Tetragonal GaPSe4 from first principles

GaPSe4 was built from BPO4 (I-4) by replacing B by Ga, then replacing O by Se.

PBE: plane-wave DFT (VASP), gave the structure
HSE06@PBE: hybrid DFT (GPAW), at the PBE geometry
MACE-MPA-0: machine-learned potential, relaxed for itself
TASK: meta-GGA DFT (GPAW), at the PBE geometry

Computing times, on virtual CPUs of a shared server
Method | k-points | One run
PBE (VASP) | 6×6×6 | not given
TASK (GPAW) | 6×6×6 | 3.8 min on 2 CPUs
HSE06@PBE (GPAW) | 3×3×3 | 76 s on 2 CPUs
MACE-MPA-0 | n/a | under 1 s on 1 CPU
One run is the wall time to compute the 6-atom cell from scratch, at fixed geometry with those k-points, plus any analysis of its bands, orbitals and charges, which differs between methods.

The HSE06@PBE k-mesh misses a band edge, which was reached by a step of 0.60 eV along the PBE bands. The formation energy's elemental references include orthorhombic P.

The crystal is tetragonal (I-4). Its primitive cell in extended XYZ format, in Å:
6
Lattice="-2.989 2.989 4.6939 2.989 -2.989 4.6939 2.989 2.989 -4.6939" pbc="T T T"
Ga 2.989 0 2.347
Se 1.324 1.38 1.167
Se -1.609 1.665 3.527
Se 1.665 1.609 5.86
Se 4.598 1.324 -1.167
P 0 0 0

Ga has 4 Se at 2.46 Å; P has 4 Se at 2.24 Å.

At 0 K, PBE finds no imaginary vibration at the zone centre.

Property | Method and value
Band gap (eV) | PBE gives 1.49, HSE06@PBE gives 2.42, TASK gives 2.41
Formation energy (eV/atom) | PBE gives −0.285, MACE-MPA-0 gives −0.283
Volume per atom (Å³) | PBE gives 27.96, MACE-MPA-0 gives 28.40
Mean static permittivity | PBE gives 10.1
Bulk modulus (GPa) | PBE gives 16, MACE-MPA-0 gives 17
Harmonic-mean electron mass (m_e) | PBE gives 0.809, TASK gives 0.925
Harmonic-mean hole mass (m_e) | PBE gives 0.75, TASK gives 0.85

In PBE the gap is indirect; the valence edge is mainly Se p; the conduction edge is mainly Se p and P s.